CoCu3In4 (P3m1)

This crystal was derived from CoAg3In4 (P3m1; itself made from Ag by substitution) by replacing Ag by Cu.

We optimised the atoms and lattice with plane-wave PBEsol in VASP, keeping the symmetry. We then ran revPBE (Quantum ESPRESSO) on the result. For comparison we relaxed it with the machine-learned potential PET-OMat-S.

Computing times, on virtual CPUs of a shared server
Method | k-points | One run
PBEsol (VASP) | 14×14×2 | not given
revPBE (Quantum ESPRESSO) | 14×14×2 | 22 min on 6 CPUs
PET-OMat-S | n/a | under 1 s on 1 CPU
One run is the wall time to compute the 8-atom cell from scratch, at fixed geometry with those k-points, plus any analysis of its bands, orbitals and charges, which differs between methods.

A machine-learned potential finds that this structure, once disturbed, distorts and gains at least 187 meV per atom. The density of states is a broadened average over interpolated bands, and can be 20% or more from the value at the Fermi level itself. The spins were started parallel, and another order may lie lower.

The crystal is trigonal (P3m1). Its primitive cell in JSON:
{"lattice_angstrom": [[3.0699, 0.0, 0.0], [-1.5349, 2.6586, 0.0], [0.0, 0.0, 17.3844]], "species": ["Co", "Cu", "Cu", "Cu", "In", "In", "In", "In"], "fractional": [[0.0, 0.0, 0.2647], [0.0, 0.0, 0.0332], [0.6667, 0.3333, 0.36], [0.0, 0.0, 0.4566], [0.3333, 0.6667, 0.1525], [0.0, 0.0, 0.745], [0.3333, 0.6667, 0.577], [0.6667, 0.3333, 0.9109]]}

Formation energy (eV/atom): PBEsol gives 0.298, PET-OMat-S gives 0.274
Spin moment per atom (μB): PBEsol gives 0.15, revPBE gives 0.00
Volume per atom (Å³): PBEsol gives 17.74, PET-OMat-S gives 18.81
Bulk modulus (GPa): PET-OMat-S gives 56
Density of states at E_F (states/eV per atom): PBEsol gives 0.71, revPBE gives 0.75

It has no band gap in PBEsol. In Quantum ESPRESSO, PBEsol converged to another spin state.

At 0 K, PET-OMat-S finds it unstable, with imaginary vibration in a supercell of 32 atoms (down to 101i cm⁻¹). In PBEsol it is unstable against its elements.